Crystal record: NaLi3Cr2O6 (P2/c)

The starting structure is that of Li2CoO3 (Pc), with Co replaced by Cr, and the Li on one of its sites replaced by Na.

Method
VASP relaxed the atoms and the lattice in PBE+U, with PBE PAW potentials (Li_sv, O, Na_pv, Cr_pv), a 520 eV cutoff, Gaussian smearing of 0.05 eV, U = 3.7 eV on Cr d and 5×3×5 k-points along the computed cell's own vectors. r2SCAN was run once at that geometry, with no U, from the same starting spins. Its potential for Cr has the 3p shell in the core. The spins are collinear and spin–orbit coupling is left out, so no moment has an orbital part. An atom's moment is the part within a sphere round it, so the atoms' moments needn't add up to the cell's. In a test, such moments on V to Ni lay typically 0.2 to 0.4 μB from measured ordered moments. In a test, a search of spin orders like the one below ended with antiparallel spins for three in four known antiferromagnets, and with parallel ones for seven in eight ferromagnets.

Computing times, on virtual CPUs of a shared server
Method | k-points | Work | Runs | Total CPU time
PBE+U (VASP) | 5×3×5 | 1 cell of 24 atoms, relaxed | 8 | 6.4 h
r2SCAN (VASP) | 5×3×5 | 1 cell of 24 atoms, fixed geometry | 1 | 2.3 h
A total includes any relaxation, mostly from another method's geometry, and further runs for band edges, spin states, other properties or references, whose cells and meshes can differ.

The PBE+U formation energy is against the pure elements, each relaxed by the same method but with no U on Cr. It includes the fitted corrections of Wang et al. (2021) that the Materials Project uses: −0.687 eV for each O and −1.999 eV for each Cr. In a test on known compounds, such values lay typically 0.05 eV per atom from measured enthalpies, and over 0.18 in one case of ten. It doesn't show whether the crystal is stable against other compounds.

Results
Property | Method and value
Net spin moment of the 24-atom cell | PBE+U gives 0.00 μB, r2SCAN gives 0.00 μB
Formation energy | PBE+U gives −2.170 eV/atom
Volume | PBE+U gives 9.37 Å³ per atom

In PBE+U the state given has antiparallel spins that cancel, and a gap at the computed k-points. Its spins started with sizes of 4 μB on Cr. The crystal was first relaxed from a start with parallel spins, and two other patterns of signs were then tried at that geometry. The lower lay 89 meV per atom of Cr below the first state, so it was relaxed in its turn and is the one given. The first had parallel spins, with a net moment of 8.00 μB for this cell. An order that wasn't tried may lie lower. The relaxation kept the symmetry of the atoms and their starting spins. Any distortions of under 0.02 Å were then averaged out. The crystal started in the space group Pc and ended in P2/c. That change may belong to this one state at 0 K, and need not be seen in a sample.

Structure
The crystal is monoclinic (P2/c). Its 24-atom cell in fractional coordinates:
a, b, c = 5.253, 8.802, 5.108 Å; α, β, γ = 90°, 107.77°, 90°
Li 0.5 0.2434 0.5
Li 0.5 0.7566 0
Li 0 0.749 0.5
Li 0 0.251 0
Li 0.5 0.0785 0
Li 0.5 0.9215 0.5
O 0.7813 0.7569 0.7997
O 0.7813 0.2431 0.2997
O 0.2186 0.7569 0.2004
O 0.2186 0.2431 0.7004
O 0.7779 0.0667 0.7578
O 0.7942 0.5746 0.2479
O 0.7779 0.9333 0.2578
O 0.7942 0.4254 0.7479
O 0.222 0.0667 0.2423
O 0.2057 0.5746 0.7521
O 0.222 0.9333 0.7423
O 0.2057 0.4254 0.2521
Na 0.5 0.5979 0.5
Na 0.5 0.4021 0
Cr 0 0.924 0
Cr 0 0.5883 0
Cr 0 0.4117 0.5
Cr 0 0.076 0.5

Spin moments in μB, in the same order of atoms:
PBE+U: 0.00 0.00 0.00 0.00 0.00 0.00 0.00 0.00 0.00 0.00 −0.04 0.05 −0.04 0.05 −0.04 0.05 −0.04 0.05 0.00 0.00 2.09 −2.12 −2.12 2.09
r2SCAN: 0.00 0.00 0.00 0.00 0.00 0.00 0.01 0.01 0.01 0.01 −0.04 0.08 −0.04 0.08 −0.04 0.08 −0.04 0.08 0.00 0.00 2.04 −2.16 −2.16 2.04